Relaxed structures: TiVO3

In TiVO3, a fraction x of the Ti atoms was replaced by Ru. Every composition used one cell of 10 atoms with 2 of these sites, and the atoms and the lattice relaxed.

TiVO3 (R3c), spin-polarized, relaxed in PBE (Quantum ESPRESSO):
{"group": "R3c", "cell": {"a": 5.001, "c": 14.2}, "sites": [["O", "18b", 0.0002, 0.3161, 0.7507], ["Ti", "6a", 0, 0, 0.1542], ["V", "6a", 0, 0, 0.3436]]}
